Relaxed structures: Ti2CSi

In Ti2CSi at 3 GPa, every Ti atom was replaced by Nb or Hf. Each began in the structure of Ti2CSi, and the atoms and the lattice relaxed at 3 GPa within its symmetry.

Ti2CSi (Pmmn), at 3 GPa, relaxed in PBEsol (our DFT code):
{"group": "Pmmn", "origin": 2, "cell": {"a": 2.95, "b": 4.731, "c": 7.267}, "sites": [["C", "2b", 0.25, 0.75, 0.1032], ["Si", "2b", 0.25, 0.75, 0.6025], ["Ti", "2a", 0.25, 0.25, 0.0973], ["Ti", "2a", 0.25, 0.25, 0.7025]]}

Ti2CSi (Pmmn), at 3 GPa, relaxed in AM05 (SIESTA):
{"group": "Pmmn", "origin": 2, "cell": {"a": 2.948, "b": 4.724, "c": 7.3}, "sites": [["C", "2b", 0.25, 0.75, 0.1016], ["Si", "2b", 0.25, 0.75, 0.5998], ["Ti", "2a", 0.25, 0.25, 0.0985], ["Ti", "2a", 0.25, 0.25, 0.7056]]}

Nb2CSi (Pmmn), at 3 GPa, relaxed in r2SCAN (our DFT code):
{"group": "Pmmn", "origin": 2, "cell": {"a": 3.125, "b": 4.779, "c": 7.517}, "sites": [["C", "2b", 0.25, 0.75, 0.0967], ["Nb", "2a", 0.25, 0.25, 0.1027], ["Nb", "2a", 0.25, 0.25, 0.713], ["Si", "2b", 0.25, 0.75, 0.592]]}

Nb2CSi (Pmmn), at 3 GPa, relaxed in PBEsol (our DFT code):
{"group": "Pmmn", "origin": 2, "cell": {"a": 3.076, "b": 4.702, "c": 7.585}, "sites": [["C", "2b", 0.25, 0.75, 0.0933], ["Nb", "2a", 0.25, 0.25, 0.1035], ["Nb", "2a", 0.25, 0.25, 0.7178], ["Si", "2b", 0.25, 0.75, 0.5834]]}

Nb2CSi (Pmmn), at 3 GPa, relaxed in AM05 (SIESTA):
{"group": "Pmmn", "origin": 2, "cell": {"a": 3.069, "b": 4.695, "c": 7.596}, "sites": [["C", "2b", 0.25, 0.75, 0.0928], ["Nb", "2a", 0.25, 0.25, 0.1038], ["Nb", "2a", 0.25, 0.25, 0.718], ["Si", "2b", 0.25, 0.75, 0.5822]]}

Hf2CSi (Pmmn), at 3 GPa, relaxed in PBEsol (our DFT code):
{"group": "Pmmn", "origin": 2, "cell": {"a": 3.201, "b": 5.019, "c": 7.486}, "sites": [["C", "2b", 0.25, 0.75, 0.112], ["Hf", "2a", 0.25, 0.25, 0.0963], ["Hf", "2a", 0.25, 0.25, 0.6796], ["Si", "2b", 0.25, 0.75, 0.6148]]}

Hf2CSi (Pmmn), at 3 GPa, relaxed in AM05 (SIESTA):
{"group": "Pmmn", "origin": 2, "cell": {"a": 3.199, "b": 5.014, "c": 7.482}, "sites": [["C", "2b", 0.25, 0.75, 0.112], ["Hf", "2a", 0.25, 0.25, 0.0964], ["Hf", "2a", 0.25, 0.25, 0.6793], ["Si", "2b", 0.25, 0.75, 0.6149]]}
